Ag3LaAs2 (P-3m1)

This crystal was derived from Li3LaAs2 (P-3m1) by replacing Li by Ag.

We optimised the atoms and lattice with plane-wave r2SCAN in VASP, keeping the symmetry. We then ran the hybrid HSE06 (VASP) on the result. For comparison we relaxed it with PBEsol (VASP) and the machine-learned potential PET-MAD-S 1.6.

Computing times, on virtual CPUs of a shared Intel Xeon server
Method | k-points | One run
r2SCAN (VASP) | 10×10×5 | not given
PBEsol (VASP) | 10×10×5 | not given
r2SCAN+D3(BJ) (GPAW) | 10×10×5 | 3.5 min on 8 CPUs
HSE06 (VASP) | 5×5×3 | not given
G0W0@HSE06 (VASP) | 4×4×2 | not given
PET-MAD-S 1.6 | n/a | under 1 s on 1 CPU
One run is the wall time to compute the 6-atom cell from scratch, at fixed geometry with those k-points, plus any analysis of its bands, orbitals and charges, which differs between methods.

Optical values are for the mean permittivity over polarisations, from direct transitions, broadened by 0.1 eV or more, and lack excitons, local fields and phonons. They have a k-mesh of their own (16×16×8), which can leave them a few per cent off. For HSE06 they come from the transitions of r2SCAN, all moved by the difference between the direct gaps, which can jump by a few tenths of an eV where that gap changes its k-point or its bands. The onset of absorption is not the band gap. In tests on known crystals, it was typically 23% too low in PBEsol and 8% too low in r2SCAN, but 9% too high with the hybrid HSE06. In tests on known crystals, the index and extinction at 193 nm were typically 0.1 off, and at times 0.6. A method whose gap is too narrow can find absorption in a crystal that is really transparent at that wavelength.

Property | r2SCAN | PBEsol | PET-MAD-S 1.6 | HSE06
Band gap (eV) | 0.21 | 0.00 | n/a | 0.44
Formation energy (eV/atom) | −0.588 | −0.502 | −0.551 | n/a
Volume per atom (Å³) | 21.01 | 20.07 | 21.08 | n/a
Onset of strong absorption (10 per μm), in eV | 1.11 | n/a | n/a | 1.28
Reflectance at 589 nm (%) | 50.2 | 52.7 | n/a | 52.3
Refractive index at 589 nm | 3.95 | 3.68 | n/a | 4.55
Extinction coefficient at 193 nm | 1.91 | 1.99 | n/a | 1.97
Bulk modulus (GPa) | n/a | 91 | 75 | n/a
Shear modulus (GPa) | n/a | 28 | 21 | n/a
Debye temperature from elasticity (K) | n/a | 223 | 195 | n/a
Highest TO phonon at Γ (cm⁻¹) | n/a | 172 | 157 | n/a

The r2SCAN gap is so narrow that the bands may be crossed or inverted. evGW0@r2SCAN in the program VASP has no result, as its cycles of GW didn't settle.

At 0 K, PBEsol finds no imaginary vibration at the zone centre.

The crystal is trigonal (P-3m1). Its primitive cell in extended XYZ format, in Å:
6
Lattice="4.4771 0 0 -2.2386 3.8773 0 0 0 7.2634" pbc="T T T"
Ag 0 0 0
Ag 0 2.585 1.171
Ag 2.239 1.292 6.093
As 0 2.585 5.333
As 2.239 1.292 1.931
La 0 0 3.632